Relaxed structures: HfS2

In a sheet of HfS2, one S atom in 24 was replaced by Br or I. All runs used one cell of 36 atoms, in which the atoms and the in-plane lattice relaxed.

Br substituting for S in a sheet of HfS2, 1 in 24, relaxed in PBEsol (VASP):
36
Lattice="0 12.4201 0 -10.7561 -6.21 0 0 0 15.9084" pbc="T T F"
S -8.991 -5.159 6.525
S -7.131 -2.047 6.466
S -8.96 1.029 6.505
S -5.374 1.041 6.505
S -1.766 1.051 6.525
S -7.178 4.14 6.505
S 0 4.109 6.525
S -3.625 4.163 6.466
S -1.796 7.239 6.505
S -5.382 7.252 6.505
S 0 10.304 6.466
S -3.578 10.35 6.505
Hf -8.853 -3.041 7.875
Hf -1.903 3.169 7.875
Hf 0 12.293 7.875
Hf -7.147 0.025 7.966
Hf -3.579 0.004 7.953
Hf -8.954 3.072 7.966
Hf -5.411 3.113 7.966
Hf -7.177 6.214 7.953
Hf -3.609 6.235 7.966
Hf 0 6.203 7.953
Hf -5.345 9.323 7.966
Hf -1.802 9.282 7.966
S -7.175 -4.12 9.392
S -8.949 -1.048 9.392
S -5.362 -1.026 9.412
S -7.171 2.07 9.437
S -3.581 2.09 9.392
S -8.982 5.169 9.392
S -5.394 5.185 9.412
S -1.808 5.162 9.392
S -3.585 8.28 9.437
S 0 8.261 9.412
S -1.774 11.379 9.392
Br 0 2.07 9.61

I substituting for S in a sheet of HfS2, 1 in 24, relaxed in PBEsol (VASP):
36
Lattice="0 12.4453 0 -10.778 -6.2227 0 0 0 15.9084" pbc="T T F"
S -7.152 -2.055 6.46
S -3.581 -2.067 6.485
S -8.982 1.024 6.485
S -5.377 1.043 6.485
S -7.197 4.156 6.485
S -3.626 4.167 6.46
S -1.796 7.246 6.485
S -5.401 7.266 6.485
S 0 10.333 6.46
S -9.026 -5.16 6.559
S -1.752 1.063 6.559
S 0 4.097 6.559
Hf -8.858 -3.04 7.9
Hf -7.159 0.028 7.94
Hf -3.589 0.002 7.945
Hf -8.971 3.075 7.94
Hf -5.426 3.12 7.94
Hf -1.92 3.183 7.9
Hf -7.189 6.225 7.945
Hf 0 6.218 7.945
Hf -3.619 6.25 7.94
Hf -5.352 9.343 7.94
Hf -1.807 9.297 7.94
Hf 0 12.303 7.9
S -8.954 -1.02 9.386
S -5.377 -1.03 9.39
S -7.185 2.074 9.409
S -3.622 2.089 9.386
S -8.98 5.153 9.386
S -5.401 5.193 9.39
S -1.824 5.203 9.386
S -7.156 8.312 9.386
S -3.593 8.297 9.409
S 0 8.283 9.39
S -1.798 11.376 9.386
I 0 2.074 9.902
